Relaxed structures: PtBi2

One point defect at a time was put into PtBi2: Pt vacancy; Bi vacancy; Bi interstitial. The perfect cell has 24 atoms. Its lattice was held, and the atoms relaxed.

A neutral Pt vacancy in PtBi2 (Pa-3), 24-atom cell, relaxed in PBEsol:
{"group": "R-3", "cell": {"a": 9.506, "c": 23.286}, "sites": [["Bi", "6c", 0, 0, 0.1847], ["Bi", "6c", 0, 0, 0.3148], ["Bi", "18f", 0.0026, 0.2517, 0.4378], ["Bi", "18f", 0.0141, 0.2511, 0.9426], ["Pt", "3b", 0, 0, 0.5], ["Pt", "9d", 0, 0.5, 0.5], ["Pt", "9e", 0, 0.5, 0]]}

A neutral Bi vacancy in PtBi2 (Pa-3), 24-atom cell, relaxed in PBEsol:
{"group": "R3", "cell": {"a": 9.506, "c": 23.286}, "sites": [["Bi", "3a", 0, 0, 0.1845], ["Bi", "3a", 0, 0, 0.3159], ["Bi", "3a", 0, 0, 0.7022], ["Bi", "9b", 0.0023, 0.7517, 0.0605], ["Bi", "9b", 0.0067, 0.2506, 0.935], ["Bi", "9b", 0.0163, 0.2652, 0.4395], ["Bi", "9b", 0.093, 0.6759, 0.2285], ["Pt", "3a", 0, 0, 0.498], ["Pt", "3a", 0, 0, 0.9981], ["Pt", "9b", 0.1625, 0.8234, 0.8323], ["Pt", "9b", 0.1661, 0.3392, 0.333]]}

A neutral Bi interstitial in PtBi2 (Pa-3), 24-atom cell, relaxed in PBEsol:
25
Lattice="6.722 0 6.722 0 6.722 6.722 -6.722 0 6.722" pbc="T T T"
Bi -0.984 0.931 4.107
Bi 2.094 1.602 5.086
Bi -4.147 1.094 5.626
Bi 0.784 4.426 5.854
Bi -0.983 2.346 7.507
Bi -1.519 5.365 8.07
Bi -4.306 2.642 8.841
Bi 2.389 2.663 9.086
Bi 1.18 6.053 9.244
Pt 3.228 0.116 9.849
Pt -3.111 0.231 9.905
Pt -0.091 3.569 9.887
Bi 4.265 4.42 10.787
Bi -2.676 4.367 10.873
Bi -0.987 1.28 11.166
Bi 0.671 4.154 12.45
Pt 3.369 3.645 13.217
Pt -0.009 6.704 13.272
Pt 0.211 0.249 13.425
Pt -3.414 3.505 13.377
Bi 2.653 6.315 13.844
Bi -2.501 5.957 14.129
Bi -1.038 2.497 14.404
Bi 0.548 6.023 16.086
Pt 0.016 3.44 16.783
